Pb2CdF6 (I4/mmm)

This crystal was derived from Ba2CaCl6 (I4/mmm; itself made from Ba2ZnF6 by substitution) by replacing Ba by Pb, then replacing Ca by Zn, then replacing Cl by F, then replacing Zn by Cd.

PBE: plane-wave DFT (our DFT code), gave the structure
HSE06@PBE: hybrid DFT (GPAW), at the PBE geometry
SevenNet-0: machine-learned potential, relaxed for itself

Computing times, on virtual CPUs of a shared Intel Xeon (Granite Rapids) server
Method | k-points | One run
PBE (our DFT code) | 6×6×6 | 16 s on 1 CPU
r2SCAN+rVV10 (our DFT code) | 6×6×6 | 34 s on 1 CPU
HSE06@PBE (GPAW) | 4×4×4 | not given
SevenNet-0 | n/a | under 1 s on 1 CPU
One run is the wall time to compute the 9-atom cell from scratch, at fixed geometry with those k-points, plus any analysis of its bands, orbitals and charges, which differs between methods.

The cell's proportions changed by 27% as it relaxed. A machine-learned potential finds that this structure, once disturbed, distorts and gains at least 73 meV per atom. Spin-orbit coupling is left out of the properties listed below, though the crystal holds Pb.

Tetragonal, I4/mmm (No. 139), with a = 4.551 Å, c = 14.119 Å
F 4e (0, 0, 0.3438), 4c (0, 1/2, 0), 4d (0, 1/2, 1/4)
Cd 2b (0, 0, 1/2)
Pb 4e (0, 0, 0.1748)

Cd has 6 F at 2.21 to 2.28 Å; Pb has 5 F at 2.38 to 2.51 Å.

At 0 K, PBE finds it unstable, with imaginary vibration at the zone centre (down to 68i cm⁻¹).

Band gap (eV): PBE gives 3.38, HSE06@PBE gives 5.22
Formation energy (eV/atom): PBE gives −2.206, SevenNet-0 gives −2.195
Volume per atom (Å³): PBE gives 16.25, SevenNet-0 gives 16.14
Harmonic-mean electron mass (m_e): PBE gives 0.449
Harmonic-mean hole mass (m_e): PBE gives 1.10
Long-wavelength refractive index: PBE gives 1.82

In PBE the gap is indirect; the valence edge is mainly F p and Cd d; the conduction edge is mainly Pb p and Cd s. r2SCAN+rVV10 in our DFT code disagrees on the volume per atom, giving 14.95 Å³.

A sample of this composition has been made, with a cell that fits Fm-3m (Buchinskaya et al., 2023).